HfSn4S7Se3 (P3m1)

HfSn4S7Se3 was derived from ZrSn4S7Se3 (P3m1; itself made from SnS2 by substitution) by replacing Zr by Hf.

We optimised the atoms and lattice with plane-wave r2SCAN+rVV10 in VASP, keeping the symmetry. We then ran G0W0@HSE06 (VASP) on the result. For comparison we relaxed it with rev-vdW-DF2 (VASP).

Computing times, on virtual CPUs of a shared Intel Xeon server
Method | k-points | One run
r2SCAN+rVV10 (VASP) | 10×10×1 | 6.3 min on 8 CPUs
rev-vdW-DF2 (VASP) | 10×10×1 | 2.5 min on 12 CPUs
TPSS (VASP) | 10×10×1 | 41 min on 1 CPU
r2SCAN0 (VASP) | 4×4×1 | 11 min on 16 CPUs
HSE06 (VASP) | 4×4×1 | 14 min on 16 CPUs
G0W0@HSE06 (VASP) | 4×4×1 | 89 min on 16 CPUs
evGW0@PBEsol (VASP) | 4×4×1 | 25 min on 16 CPUs
One run is the wall time to compute the 15-atom cell from scratch, at fixed geometry with those k-points, plus any analysis of its bands, orbitals and charges, which differs between methods. Semilocal runs correct the energies, forces and stresses of r2SCAN0 (VASP) and HSE06 (VASP) for a coarse k-mesh, and a single run's time leaves them out.

The G0W0@HSE06 gap is rough, as its basis and k-mesh aren't fully converged. The formation energy's elemental references include the S8 molecule.

Property | r2SCAN+rVV10 | G0W0@HSE06 | rev-vdW-DF2
Band gap (eV) | 1.01 | 1.65 | 0.60
Formation energy (eV/atom) | −0.771 | n/a | −0.676
Volume per atom (Å³) | 23.82 | n/a | 23.75
Harmonic-mean electron mass (m_e) | 0.463 | n/a | n/a
Harmonic-mean hole mass (m_e) | 0.39 | n/a | n/a

In r2SCAN+rVV10 the gap is indirect; the valence edge is mainly Se p. The self-consistent evGW0@PBEsol in the program VASP gives a band gap of 1.46 eV. r2SCAN0 typically makes a semiconductor's gap 0.7 eV too wide. The hybrid r2SCAN0 in the program VASP disagrees on the band gap, giving 2.37 eV.

The crystal is trigonal (P3m1). Its primitive cell in extended XYZ format, in Å:
15
Lattice="3.7 0 0 -1.85 3.2043 0 0 0 30.1412" pbc="T T T"
S 0 2.136 1.378
S 1.85 1.068 4.365
S 0 2.136 13.551
S 0 2.136 19.726
S 1.85 1.068 22.713
S 0 2.136 25.616
S 1.85 1.068 28.616
Se 0 2.136 7.437
Se 1.85 1.068 10.575
Se 1.85 1.068 16.655
Hf 0 0 12.174
Sn 0 0 30.068
Sn 0 0 5.824
Sn 0 0 18.268
Sn 0 0 24.165

Hf has 3 S at 2.54 and 3 Se at 2.67 Å.